Relaxed structures: ZnZrI6

One point defect at a time was put into ZnZrI6: I interstitial; H interstitial. The perfect cell has 32 atoms. Its lattice was held, and the atoms relaxed.

A neutral I interstitial in ZnZrI6 (R3), 32-atom cell, spin-polarized, relaxed in PBE+D3(BJ) (VASP):
33
Lattice="0 8.1706 6.6948 -7.0759 -4.0853 6.6948 7.0759 -4.0853 6.6948" pbc="T T T"
I 1.191 -2.081 4.992
I 1.193 1.896 5.116
I -2.311 -0.039 5.195
Zr 3.448 -2.095 6.736
Zn 0.005 -0.108 6.666
Zr 0.136 3.911 6.813
Zr -3.571 -2.001 6.999
I -1.065 -2.166 8.246
I -1.615 5.819 8.151
I -4.704 -4.2 8.303
I 5.848 -2.241 8.35
I 2.474 0.025 8.289
I 2.388 -3.978 8.389
I -0.984 1.89 8.478
I 2.294 4.084 8.487
I -4.589 -0.339 8.904
I 0.808 -1.812 11.224
I 5.142 -0.083 11.378
I -2.476 -4.15 11.607
I -2.557 4.299 11.629
I 4.878 4.274 11.563
I -2.154 0.038 11.794
I -5.788 1.897 11.881
I 1.497 2.07 11.915
I 1.221 -5.487 12.026
Zn 4.062 1.993 12.567
Zn -3.323 2.151 13.011
Zn -0.608 -4.26 13.471
Zr 0.284 -0.06 13.458
I 2.758 -1.366 13.78
I -1.359 1.982 14.837
I -0.989 -2.183 14.996
I 1.59 0.626 15.938

A neutral H interstitial in ZnZrI6 (R3), 32-atom cell, spin-polarized, relaxed in PBE+D3(BJ) (VASP):
33
Lattice="0 8.1706 6.6948 -7.0759 -4.0853 6.6948 7.0759 -4.0853 6.6948" pbc="T T T"
I 1.244 -2.114 4.886
I -2.354 0.012 5.054
I 1.02 1.977 5.055
Zn 0.006 -0.329 6.434
Zr 3.566 -2.029 6.647
Zr 0.041 4.131 6.633
Zr -3.627 -2.047 6.667
I 2.214 -0.09 8.241
I -4.67 -4.059 8.346
I 2.375 -4.103 8.26
I -1.234 -1.962 8.29
I 5.823 -1.957 8.328
I -4.809 -0.028 8.328
I 2.318 4.103 8.288
I -1.282 2.108 8.419
I -1.081 6.121 8.441
H -0.172 2.042 9.843
I 1.044 1.998 11.512
I 1.158 -6.042 11.689
I -2.334 -4.16 11.67
I 1.105 -2.05 11.666
I -2.434 0.019 11.665
I -5.883 2.009 11.709
I 4.615 4.01 11.719
I -2.487 4.127 11.691
I 4.664 0.069 11.825
Zn 0.011 -4.029 13.34
Zr -0.107 -0.01 13.263
Zn -3.534 2.088 13.354
Zn 3.811 2.103 13.609
I 2.27 0.157 14.905
I -1.239 2.002 14.943
I -1.145 -2.031 14.984
